Relaxed structures: SrCu2O3

In SrCu2O3, one Sr atom in 9 was replaced by K or Sc. All runs used one cell of 54 atoms, in which the atoms and the lattice relaxed.

SrCu2O3 (Cmmm), relaxed in r2SCAN+D3(BJ):
{"group": "Cmmm", "cell": {"a": 3.922, "b": 11.442, "c": 3.468}, "sites": [["Cu", "4j", 0, 0.3349, 0.5], ["O", "2c", 0, 0.5, 0.5], ["O", "4j", 0, 0.1705, 0.5], ["Sr", "2a", 0, 0, 0]]}

K substituting for Sr in SrCu2O3 (Cmmm), 1 in 9, relaxed in r2SCAN:
{"group": "Cmmm", "cell": {"a": 11.47, "b": 11.734, "c": 10.649}, "sites": [["Cu", "4h", 0.1651, 0.5, 0.5], ["Cu", "8o", 0.1639, 0.5, 0.1683], ["Cu", "8q", 0.1644, 0.1664, 0.5], ["Cu", "16r", 0.1637, 0.1657, 0.1693], ["K", "2a", 0, 0, 0], ["O", "2c", 0, 0.5, 0.5], ["O", "4h", 0.1706, 0, 0.5], ["O", "4j", 0, 0.1678, 0.5], ["O", "4l", 0, 0.5, 0.1635], ["O", "8n", 0, 0.1728, 0.1787], ["O", "8o", 0.1739, 0, 0.1771], ["O", "8q", 0.1713, 0.3333, 0.5], ["O", "16r", 0.172, 0.3326, 0.166], ["Sr", "4i", 0, 0.3308, 0], ["Sr", "4k", 0, 0, 0.3318], ["Sr", "8n", 0, 0.334, 0.3343]]}

K substituting for Sr in SrCu2O3 (Cmmm), 1 in 9, relaxed in PBEsol:
{"group": "Cmmm", "cell": {"a": 11.426, "b": 11.689, "c": 10.603}, "sites": [["Cu", "4h", 0.1649, 0.5, 0.5], ["Cu", "8o", 0.1637, 0.5, 0.1687], ["Cu", "8q", 0.1642, 0.1665, 0.5], ["Cu", "16r", 0.1634, 0.1656, 0.1692], ["K", "2a", 0, 0, 0], ["O", "2c", 0, 0.5, 0.5], ["O", "4h", 0.1705, 0, 0.5], ["O", "4j", 0, 0.1679, 0.5], ["O", "4l", 0, 0.5, 0.1632], ["O", "8n", 0, 0.1741, 0.1793], ["O", "8o", 0.1738, 0, 0.1772], ["O", "8q", 0.1712, 0.3333, 0.5], ["O", "16r", 0.1721, 0.3325, 0.1661], ["Sr", "4i", 0, 0.3312, 0], ["Sr", "4k", 0, 0, 0.3321], ["Sr", "8n", 0, 0.3341, 0.3343]]}

K substituting for Sr in SrCu2O3 (Cmmm), 1 in 9, relaxed in HSE06:
{"group": "Cmmm", "cell": {"a": 11.437, "b": 11.807, "c": 10.724}, "sites": [["Cu", "4h", 0.1654, 0.5, 0.5], ["Cu", "8o", 0.164, 0.5, 0.1685], ["Cu", "8q", 0.1647, 0.1664, 0.5], ["Cu", "16r", 0.1641, 0.1657, 0.1705], ["K", "2a", 0, 0, 0], ["O", "2c", 0, 0.5, 0.5], ["O", "4h", 0.1702, 0, 0.5], ["O", "4j", 0, 0.168, 0.5], ["O", "4l", 0, 0.5, 0.1626], ["O", "8n", 0, 0.1726, 0.1801], ["O", "8o", 0.1739, 0, 0.1784], ["O", "8q", 0.171, 0.333, 0.5], ["O", "16r", 0.1714, 0.3316, 0.1664], ["Sr", "4i", 0, 0.3313, 0], ["Sr", "4k", 0, 0, 0.3319], ["Sr", "8n", 0, 0.3338, 0.3344]]}

Sc substituting for Sr in SrCu2O3 (Cmmm), 1 in 9, relaxed in r2SCAN:
{"group": "Cmmm", "cell": {"a": 11.409, "b": 11.809, "c": 10.328}, "sites": [["Cu", "4h", 0.1657, 0.5, 0.5], ["Cu", "8o", 0.1666, 0.5, 0.1592], ["Cu", "8q", 0.1655, 0.1668, 0.5], ["Cu", "16r", 0.1657, 0.1656, 0.1532], ["O", "2c", 0, 0.5, 0.5], ["O", "4h", 0.1692, 0, 0.5], ["O", "4j", 0, 0.1662, 0.5], ["O", "4l", 0, 0.5, 0.1696], ["O", "8n", 0, 0.1493, 0.141], ["O", "8o", 0.1653, 0, 0.1445], ["O", "8q", 0.1697, 0.3335, 0.5], ["O", "16r", 0.1685, 0.3324, 0.1642], ["Sc", "2a", 0, 0, 0], ["Sr", "4i", 0, 0.3338, 0], ["Sr", "4k", 0, 0, 0.3289], ["Sr", "8n", 0, 0.3341, 0.3325]]}

Sc substituting for Sr in SrCu2O3 (Cmmm), 1 in 9, relaxed in PBEsol:
{"group": "Cmmm", "cell": {"a": 11.355, "b": 11.768, "c": 10.277}, "sites": [["Cu", "4h", 0.1657, 0.5, 0.5], ["Cu", "8o", 0.1663, 0.5, 0.1581], ["Cu", "8q", 0.1652, 0.1667, 0.5], ["Cu", "16r", 0.1655, 0.1658, 0.1528], ["O", "2c", 0, 0.5, 0.5], ["O", "4h", 0.1688, 0, 0.5], ["O", "4j", 0, 0.1665, 0.5], ["O", "4l", 0, 0.5, 0.1697], ["O", "8n", 0, 0.1478, 0.1409], ["O", "8o", 0.1655, 0, 0.1449], ["O", "8q", 0.1695, 0.3335, 0.5], ["O", "16r", 0.1683, 0.3325, 0.1641], ["Sc", "2a", 0, 0, 0], ["Sr", "4i", 0, 0.3334, 0], ["Sr", "4k", 0, 0, 0.3287], ["Sr", "8n", 0, 0.3345, 0.3328]]}

Sc substituting for Sr in SrCu2O3 (Cmmm), 1 in 9, relaxed in r2SCAN+D3(BJ):
{"group": "Cmmm", "cell": {"a": 11.391, "b": 11.77, "c": 10.204}, "sites": [["Cu", "4h", 0.1656, 0.5, 0.5], ["Cu", "8o", 0.1668, 0.5, 0.1597], ["Cu", "8q", 0.1655, 0.1667, 0.5], ["Cu", "16r", 0.1657, 0.1657, 0.1536], ["O", "2c", 0, 0.5, 0.5], ["O", "4h", 0.1695, 0, 0.5], ["O", "4j", 0, 0.1661, 0.5], ["O", "4l", 0, 0.5, 0.1696], ["O", "8n", 0, 0.15, 0.1419], ["O", "8o", 0.1649, 0, 0.1449], ["O", "8q", 0.1697, 0.3334, 0.5], ["O", "16r", 0.1688, 0.3326, 0.1645], ["Sc", "2a", 0, 0, 0], ["Sr", "4i", 0, 0.3341, 0], ["Sr", "4k", 0, 0, 0.3292], ["Sr", "8n", 0, 0.3337, 0.3323]]}

Sc substituting for Sr in SrCu2O3 (Cmmm), 1 in 9, relaxed in HSE06:
{"group": "Cmmm", "cell": {"a": 11.365, "b": 11.894, "c": 10.393}, "sites": [["Cu", "4h", 0.1663, 0.5, 0.5], ["Cu", "8o", 0.1665, 0.5, 0.16], ["Cu", "8q", 0.1657, 0.1669, 0.5], ["Cu", "16r", 0.1661, 0.1649, 0.1536], ["O", "2c", 0, 0.5, 0.5], ["O", "4h", 0.1684, 0, 0.5], ["O", "4j", 0, 0.1665, 0.5], ["O", "4l", 0, 0.5, 0.1706], ["O", "8n", 0, 0.1482, 0.1396], ["O", "8o", 0.1652, 0, 0.1444], ["O", "8q", 0.1693, 0.3337, 0.5], ["O", "16r", 0.1677, 0.3314, 0.1645], ["Sc", "2a", 0, 0, 0], ["Sr", "4i", 0, 0.3332, 0], ["Sr", "4k", 0, 0, 0.329], ["Sr", "8n", 0, 0.3352, 0.333]]}
